Crystal record: CsRbZnH4 (Cmcm)

This crystal was built from Cs2CaH4 (I4/mmm) by replacing 50% of the Cs by Rb in an ordered pattern, then replacing Ca by Zn.

How was it computed?
We optimised the atoms and lattice with plane-wave PBEsol in VASP, keeping the symmetry. We then ran the hybrid HSE06 (Quantum ESPRESSO) on the result. For comparison we relaxed it with the machine-learned potential PET-OMat-S.

Computing times, on virtual CPUs of a shared Intel Xeon server
Method | k-points | One run
PBEsol (VASP) | 4×4×4 | not given
r2SCAN (GPAW) | 4×4×4 | 14 min on 8 CPUs
r2SCAN0 (VASP) | 2×2×2 | not given
HSE06 (Quantum ESPRESSO) | 2×2×2 | not given
PET-OMat-S | n/a | under 1 s on 1 CPU
One run is the wall time to compute the 14-atom cell from scratch, at fixed geometry with those k-points, plus any analysis of its bands, orbitals and charges, which differs between methods.

A machine-learned potential finds that this structure, once disturbed, distorts and gains at least 77 meV per atom. The HSE06 k-mesh misses a band edge, which was reached by a step of 0.36 eV along the PBEsol bands.

Where are the atoms?
The crystal is orthorhombic (Cmcm). Its primitive cell in fractional coordinates:
a, b, c = 5.777, 5.769, 7.595 Å; α, β, γ = 90°, 112.35°, 90°
H 0.75 0.25 0
H 0.25 0.75 0
H 0.75 0.75 0
H 0.25 0.25 0
H 0.8758 0 0.7515
H 0.3777 0.5 0.7555
H 0.6242 0.5 0.2485
H 0.1223 0 0.2445
Zn 0.9996 0 0.9992
Zn 0.5004 0.5 0.0008
Rb 0.6327 0 0.2653
Rb 0.8673 0.5 0.7347
Cs 0.1461 0.5 0.2922
Cs 0.3539 0 0.7078

What does the calculation predict?
Method | Band gap (eV) | Formation energy (eV/atom) | Volume per atom (Å³) | Bulk modulus (GPa)
PBEsol | 1.49 | −0.140 | 16.72 | 17
HSE06 | 2.51 | n/a | n/a | n/a
PET-OMat-S | n/a | −0.103 | 18.26 | 12

In PBEsol the gap is indirect; the valence edge is mainly H s and Zn d. r2SCAN0 typically makes a semiconductor's gap 0.7 eV too wide. The hybrid r2SCAN0 in the program VASP disagrees on the band gap, giving 3.49 eV.

What is known of its stability?
At 0 K, PBEsol finds it unstable, with imaginary vibration at the zone centre (down to 273i cm⁻¹).